Relaxed structures: In7AlP3Sb5

Biaxial strain was applied to In7AlP3Sb5 in the (0001) plane. Positive strain is tensile. Indices refer to the conventional cell of the ordered crystal (P3m1). The atoms and the rest of the lattice relaxed, so that the only stress is the imposed one.

In7AlP3Sb5 (P3m1), +0.8% biaxial strain in the (0001) plane, relaxed in PBEsol (GPAW):
{"group": "P3m1", "cell": {"a": 4.416, "c": 28.791}, "sites": [["Al", "1b", "1/3", "2/3", 0.2515], ["In", "1b", "1/3", "2/3", 0.0088], ["In", "1b", "1/3", "2/3", 0.4929], ["In", "1b", "1/3", "2/3", 0.7407], ["In", "1c", "2/3", "1/3", 0.1429], ["In", "1c", "2/3", "1/3", 0.3585], ["In", "1c", "2/3", "1/3", 0.6061], ["In", "1c", "2/3", "1/3", 0.8748], ["P", "1b", "1/3", "2/3", 0.3341], ["P", "1b", "1/3", "2/3", 0.5817], ["P", "1c", "2/3", "1/3", 0.2315], ["Sb", "1b", "1/3", "2/3", 0.1057], ["Sb", "1b", "1/3", "2/3", 0.8381], ["Sb", "1c", "2/3", "1/3", 0.4564], ["Sb", "1c", "2/3", "1/3", 0.7043], ["Sb", "1c", "2/3", "1/3", 0.9719]]}

In7AlP3Sb5 (P3m1), +1.6% biaxial strain in the (0001) plane, relaxed in PBEsol (GPAW):
{"group": "P3m1", "cell": {"a": 4.451, "c": 28.664}, "sites": [["Al", "1b", "1/3", "2/3", 0.2515], ["In", "1b", "1/3", "2/3", 0.0084], ["In", "1b", "1/3", "2/3", 0.4926], ["In", "1b", "1/3", "2/3", 0.7404], ["In", "1c", "2/3", "1/3", 0.1425], ["In", "1c", "2/3", "1/3", 0.3582], ["In", "1c", "2/3", "1/3", 0.6059], ["In", "1c", "2/3", "1/3", 0.8745], ["P", "1b", "1/3", "2/3", 0.3344], ["P", "1b", "1/3", "2/3", 0.5819], ["P", "1c", "2/3", "1/3", 0.2317], ["Sb", "1b", "1/3", "2/3", 0.106], ["Sb", "1b", "1/3", "2/3", 0.8384], ["Sb", "1c", "2/3", "1/3", 0.4567], ["Sb", "1c", "2/3", "1/3", 0.7047], ["Sb", "1c", "2/3", "1/3", 0.9722]]}

In7AlP3Sb5 (P3m1), +2.4% biaxial strain in the (0001) plane, relaxed in PBEsol (GPAW):
{"group": "P3m1", "cell": {"a": 4.486, "c": 28.539}, "sites": [["Al", "1b", "1/3", "2/3", 0.2514], ["In", "1b", "1/3", "2/3", 0.0081], ["In", "1b", "1/3", "2/3", 0.4923], ["In", "1b", "1/3", "2/3", 0.7401], ["In", "1c", "2/3", "1/3", 0.1422], ["In", "1c", "2/3", "1/3", 0.358], ["In", "1c", "2/3", "1/3", 0.6057], ["In", "1c", "2/3", "1/3", 0.8741], ["P", "1b", "1/3", "2/3", 0.3346], ["P", "1b", "1/3", "2/3", 0.5821], ["P", "1c", "2/3", "1/3", 0.2318], ["Sb", "1b", "1/3", "2/3", 0.1062], ["Sb", "1b", "1/3", "2/3", 0.8387], ["Sb", "1c", "2/3", "1/3", 0.457], ["Sb", "1c", "2/3", "1/3", 0.705], ["Sb", "1c", "2/3", "1/3", 0.9725]]}

In7AlP3Sb5 (P3m1), +2.4% biaxial strain in the (0001) plane, other dimensions held, relaxed in PBEsol (GPAW):
{"group": "P3m1", "cell": {"a": 4.486, "c": 28.922}, "sites": [["Al", "1b", "1/3", "2/3", 0.2516], ["In", "1b", "1/3", "2/3", 0.0084], ["In", "1b", "1/3", "2/3", 0.4926], ["In", "1b", "1/3", "2/3", 0.7405], ["In", "1c", "2/3", "1/3", 0.1424], ["In", "1c", "2/3", "1/3", 0.3584], ["In", "1c", "2/3", "1/3", 0.6061], ["In", "1c", "2/3", "1/3", 0.8745], ["P", "1b", "1/3", "2/3", 0.3342], ["P", "1b", "1/3", "2/3", 0.5817], ["P", "1c", "2/3", "1/3", 0.2313], ["Sb", "1b", "1/3", "2/3", 0.1059], ["Sb", "1b", "1/3", "2/3", 0.8386], ["Sb", "1c", "2/3", "1/3", 0.4568], ["Sb", "1c", "2/3", "1/3", 0.7049], ["Sb", "1c", "2/3", "1/3", 0.9722]]}
